Relaxed structures: CrTiN2

In CrTiN2, one Cr atom in 8 was replaced by Mn or Co. All runs used one cell of 32 atoms, in which the atoms and the lattice relaxed.

Mn substituting for Cr in CrTiN2 (P4/mmm), 1 in 8, spin-polarized, relaxed in PBEsol (VASP):
{"group": "I4/mmm", "cell": {"a": 8.312, "c": 8.267}, "sites": [["Cr", "2b", 0, 0, 0.5], ["Cr", "4c", 0, 0.5, 0], ["Cr", "8h", 0.2483, 0.2483, 0], ["Mn", "2a", 0, 0, 0], ["N", "4d", 0, 0.5, 0.25], ["N", "4e", 0, 0, 0.2502], ["N", "8f", 0.25, 0.25, 0.25], ["N", "8i", 0, 0.2509, 0], ["N", "8j", 0, 0.2499, 0.5], ["Ti", "16n", 0, 0.2498, 0.2502]]}

Co substituting for Cr in CrTiN2 (P4/mmm), 1 in 8, spin-polarized, relaxed in PBEsol (VASP):
{"group": "I4/mmm", "cell": {"a": 8.32, "c": 8.268}, "sites": [["Co", "2a", 0, 0, 0], ["Cr", "2b", 0, 0, 0.5], ["Cr", "4c", 0, 0.5, 0], ["Cr", "8h", 0.2479, 0.2479, 0], ["N", "4d", 0, 0.5, 0.25], ["N", "4e", 0, 0, 0.2535], ["N", "8f", 0.25, 0.25, 0.25], ["N", "8i", 0, 0.2555, 0], ["N", "8j", 0, 0.2496, 0.5], ["Ti", "16n", 0, 0.2497, 0.2491]]}

Co substituting for Cr in CrTiN2 (P4/mmm), 1 in 8, spin-polarized, relaxed in r2SCAN (VASP):
{"group": "I4/mmm", "cell": {"a": 8.424, "c": 8.365}, "sites": [["Co", "2a", 0, 0, 0], ["Cr", "2b", 0, 0, 0.5], ["Cr", "4c", 0, 0.5, 0], ["Cr", "8h", 0.2489, 0.2489, 0], ["N", "4d", 0, 0.5, 0.25], ["N", "4e", 0, 0, 0.255], ["N", "8f", 0.25, 0.25, 0.25], ["N", "8i", 0, 0.257, 0], ["N", "8j", 0, 0.2498, 0.5], ["Ti", "16n", 0, 0.2486, 0.2472]]}
